Relaxed structures: W5Mo

Films of W5Mo with (010) faces were cut to different thicknesses. Each has the bulk's composition, and bare surfaces. Indices refer to the conventional cell of the ordered crystal (Cmmm). On the cubic axes of the simpler crystal in which Mo and W aren't told apart, (010) is of the type {110}. The in-plane lattice was held at the bulk's, and all atoms relaxed.

The (010) surface of W5Mo (Cmmm), 4.5 Å film, relaxed in PBE (Quantum ESPRESSO):
12
Lattice="13.493 0 0 0 3.1757 0 0 0 15.2514" pbc="T T F"
W 2.257 0 6.602
W 6.746 0 6.58
W 11.236 0 6.602
Mo 0 1.588 6.616
W 4.509 1.588 6.585
W 8.984 1.588 6.585
Mo 0 0 8.635
W 2.257 1.588 8.65
W 11.236 1.588 8.65
W 4.509 0 8.666
W 8.984 0 8.666
W 6.746 1.588 8.671
